Relaxed structures: Mo2S3Se

Sheets with different numbers of (100) layers were taken from layered Mo2S3Se, stacked as in the bulk. Indices refer to the conventional cell of the ordered crystal (C2/m). On the hexagonal axes of the simpler crystal in which S and Se aren't told apart, (100) is of the type {0001}. Each sheet stands free in vacuum, and its atoms and in-plane lattice relaxed.

Mo2S3Se (C2/m), relaxed in PBE+D3(BJ) (VASP):
{"group": "C2/m", "cell": {"a": 25.094, "b": 3.18, "c": 5.502, "beta": 102.17}, "sites": [["Mo", "4i", 0.1277, 0, 0.4632], ["Mo", "4i", 0.1278, 0.5, 0.9682], ["S", "4i", 0.0644, 0.5, 0.2376], ["S", "4i", 0.1904, 0, 0.8588], ["S", "4i", 0.1914, 0.5, 0.3608], ["Se", "4i", 0.0575, 0, 0.7322]]}

A sheet of Mo2S3Se (C2/m), 1 layer, relaxed in PBE+D3(BJ) (VASP):
6
Lattice="5.5097 0 0 0 3.1843 0 0 0 16.2855" pbc="T T F"
Se 3.725 0 6.496
S 0.972 1.592 6.671
Mo 1.876 0 8.224
Mo 4.658 1.592 8.223
S 3.725 0 9.76
S 0.973 1.592 9.79

A sheet of Mo2S3Se (C2/m), 2 layers, relaxed in PBE+D3(BJ) (VASP):
12
Lattice="5.5057 0 0 0 3.1821 0 0 0 22.4446" pbc="T T F"
Se 3.721 3.182 6.482
S 0.97 1.591 6.657
Mo 4.654 1.591 8.209
Mo 1.874 3.182 8.21
S 3.722 3.182 9.745
S 0.971 1.591 9.774
S 1.887 0 12.671
S 4.642 1.591 12.699
Mo 3.71 0 14.235
Mo 0.985 1.591 14.235
S 1.888 0 15.788
Se 4.643 1.591 15.962
